Relaxed structures: AuCuF6

Films of AuCuF6 with (010) faces were cut to different thicknesses. Each has the bulk's composition, and bare surfaces. Indices refer to the conventional cell of the ordered crystal (P21/c). The in-plane lattice was held at the bulk's, and all atoms relaxed.

AuCuF6 (P21/c), relaxed in r2SCAN:
{"group": "P2_1/c", "cell": {"a": 5.36, "b": 5.509, "c": 9.367, "beta": 124.9}, "sites": [["Au", "2d", 0.5, 0, 0.5], ["Cu", "2a", 0, 0, 0], ["F", "4e", 0.1631, 0.7161, 0.9584], ["F", "4e", 0.2456, 0.2065, 0.9588], ["F", "4e", 0.3293, 0.5127, 0.7459]]}

The (010) surface of AuCuF6 (P21/c), 5.5 Å film, relaxed in PBEsol:
16
Lattice="5.3743 0.0047 0 -0.0057 7.6924 0 0 0 18.0937" pbc="T T F"
F 3.945 3.518 6.364
F 3.794 0.27 6.84
F 5.092 5.783 7.238
Au 0.04 3.834 7.498
F 0.459 1.907 7.599
Cu 5.199 7.684 7.776
F 1.637 4.237 8.538
F 1.306 7.4 8.656
F 3.996 3.556 9.438
F 4.327 0.393 9.556
Cu 2.515 3.836 10.317
F 3.144 5.756 10.495
Au 2.724 7.683 10.596
F 2.407 1.934 10.856
F 1.104 4.114 11.253
F 1.255 7.362 11.73

The (010) surface of AuCuF6 (P21/c), 5.5 Å film, relaxed in r2SCAN:
16
Lattice="5.3599 0.0046 0 -0.0057 7.6836 0 0 0 18.0937" pbc="T T F"
F 3.907 3.51 6.417
F 3.75 0.297 6.929
F 5.058 5.787 7.262
Au 0.056 3.835 7.495
F 0.457 1.903 7.609
Cu 5.183 7.674 7.793
F 1.683 4.228 8.511
F 1.319 7.36 8.604
F 4.002 3.521 9.489
F 4.366 0.389 9.583
Cu 2.505 3.83 10.3
F 3.134 5.747 10.485
Au 2.733 7.679 10.598
F 2.381 1.943 10.831
F 1.068 4.137 11.164
F 1.225 7.35 11.676

The (010) surface of AuCuF6 (P21/c), 8.3 Å film, relaxed in PBEsol:
24
Lattice="5.3743 0.0047 0 -0.0057 7.6924 0 0 0 20.8452" pbc="T T F"
F 4.297 0.237 6.508
F 4.201 3.429 6.56
F 5.313 5.711 7.453
F 0.763 1.842 7.715
Au 0.308 3.77 7.666
Cu 0.135 7.661 7.708
F 1.931 4.231 8.683
F 1.599 7.25 8.729
F 4.286 0.269 9.298
F 4.218 3.558 9.608
F 2.152 1.875 10.257
Au 2.687 0.002 10.423
Cu 2.684 3.849 10.423
F 3.216 5.822 10.588
F 1.151 4.139 11.237
F 1.082 7.428 11.547
F 3.77 0.447 12.116
F 3.438 3.466 12.162
Cu 5.233 0.036 13.138
F 4.605 5.855 13.13
Au 5.061 3.927 13.18
F 0.055 1.986 13.393
F 1.167 4.268 14.285
F 1.071 7.461 14.337

The (010) surface of AuCuF6 (P21/c), 11.0 Å film, relaxed in PBEsol:
32
Lattice="5.3743 0.0047 0 -0.0057 7.6924 0 0 0 23.5967" pbc="T T F"
F 4.122 3.5 6.374
F 4.1 0.321 6.557
F 5.151 5.786 7.374
Au 0.127 3.838 7.607
Cu 5.351 0.034 7.717
F 0.587 1.907 7.72
F 1.623 4.318 8.782
F 1.416 7.337 8.754
F 4.162 0.269 9.351
F 4.058 3.595 9.436
F 2.082 1.9 10.355
Cu 2.585 3.832 10.428
Au 2.563 7.682 10.473
F 3.052 5.779 10.59
F 1.054 4.144 11.426
F 0.915 7.333 11.54
F 3.605 3.489 12.057
F 3.744 0.3 12.171
F 0.368 1.93 13.007
Au 5.253 3.838 13.123
F 4.767 5.749 13.242
Cu 5.269 7.681 13.169
F 1.472 4.113 14.245
F 1.368 7.439 14.161
F 4.313 0.475 14.814
F 4.106 3.493 14.843
Cu 2.661 3.878 15.88
F 3.271 5.756 15.877
Au 2.812 7.686 15.99
F 2.467 1.938 16.223
F 1.41 4.165 17.04
F 1.432 7.344 17.223

The (010) surface of AuCuF6 (P21/c), 11.0 Å film, relaxed in r2SCAN:
32
Lattice="5.3599 0.0046 0 -0.0057 7.6836 0 0 0 23.5967" pbc="T T F"
F 4.07 3.501 6.421
F 3.975 0.319 6.636
F 5.121 5.779 7.375
Au 0.151 3.825 7.585
Cu 5.292 0.012 7.697
F 0.559 1.881 7.672
F 1.708 4.263 8.72
F 1.336 7.347 8.719
F 4.158 0.354 9.423
F 4.091 3.539 9.497
F 2.024 1.876 10.367
Cu 2.617 3.84 10.404
Au 2.566 0.004 10.491
F 3.126 5.821 10.589
F 1.131 4.166 11.343
F 0.915 7.294 11.522
F 3.598 3.455 12.074
F 3.814 0.326 12.254
F 0.449 1.976 13.008
Au 5.243 3.848 13.105
F 4.701 5.72 13.23
Cu 5.294 7.684 13.192
F 1.408 7.379 14.099
F 1.476 4.194 14.174
F 4.391 0.423 14.877
F 4.019 3.508 14.877
Cu 2.609 3.851 15.9
F 3.236 5.725 15.925
Au 2.828 7.669 16.012
F 2.444 1.935 16.221
F 1.292 4.158 16.961
F 1.387 7.341 17.175

The (010) surface of AuCuF6 (P21/c), 13.8 Å film, relaxed in PBEsol:
40
Lattice="5.3743 0.0047 0 -0.0057 7.6924 0 0 0 26.3483" pbc="T T F"
F 4.257 3.481 6.402
F 4.314 0.304 6.503
F 5.306 5.769 7.4
Au 0.264 3.82 7.633
Cu 0.136 0.018 7.719
F 0.73 1.889 7.751
F 1.756 4.304 8.812
F 1.587 7.277 8.766
F 4.265 0.228 9.284
F 4.187 3.585 9.461
F 2.206 1.901 10.324
Au 2.678 7.678 10.449
Cu 2.71 3.819 10.458
F 3.148 5.766 10.599
F 1.18 4.103 11.476
F 1.061 7.372 11.588
F 3.816 0.324 12.076
F 3.731 3.499 12.069
F 0.443 1.903 13.122
Cu 0 0 13.174
Au -0.003 3.846 13.174
F 4.925 5.794 13.226
F 1.637 4.198 14.28
F 1.552 7.373 14.272
F 4.308 0.325 14.761
F 4.188 3.594 14.873
F 2.221 1.931 15.749
Au 2.69 0.019 15.899
Cu 2.658 3.878 15.891
F 3.163 5.796 16.024
F 1.181 4.112 16.887
F 1.104 7.469 17.065
F 3.613 3.393 17.536
F 3.781 0.42 17.583
F 4.639 5.808 18.597
Cu 5.232 7.679 18.629
Au 5.105 3.877 18.715
F 0.063 1.928 18.948
F 1.055 7.393 19.845
F 1.112 4.216 19.947

The (010) surface of AuCuF6 (P21/c), 13.8 Å film, relaxed in r2SCAN:
40
Lattice="5.3599 0.0046 0 -0.0057 7.6836 0 0 0 26.3483" pbc="T T F"
F 4.318 0.247 6.526
F 4.271 3.404 6.505
F 5.342 5.695 7.442
Au 0.372 3.749 7.637
F 0.805 1.812 7.726
Cu 0.179 7.628 7.696
F 1.943 4.213 8.743
F 1.591 7.218 8.775
F 4.294 0.248 9.275
F 4.29 3.493 9.576
F 2.205 1.846 10.315
Cu 2.792 3.797 10.447
Au 2.724 7.651 10.444
F 3.274 5.78 10.59
F 1.293 4.107 11.363
F 1.138 7.338 11.614
F 3.884 0.349 12.071
F 3.709 3.452 12.141
F 0.487 1.929 13.129
Cu 0 0 13.174
Au -0.003 3.842 13.174
F 4.868 5.759 13.22
F 1.645 4.236 14.207
F 1.47 7.339 14.277
F 4.216 0.35 14.734
F 4.061 3.581 14.985
F 2.08 1.908 15.758
Au 2.63 0.037 15.904
Cu 2.562 3.891 15.901
F 3.15 5.842 16.033
F 1.064 4.195 16.772
F 1.06 7.44 17.073
F 3.763 0.47 17.573
F 3.411 3.475 17.605
F 4.549 5.876 18.623
Cu 5.175 0.06 18.652
Au 4.982 3.939 18.711
F 0.012 1.993 18.907
F 1.083 4.284 19.844
F 1.036 7.442 19.822
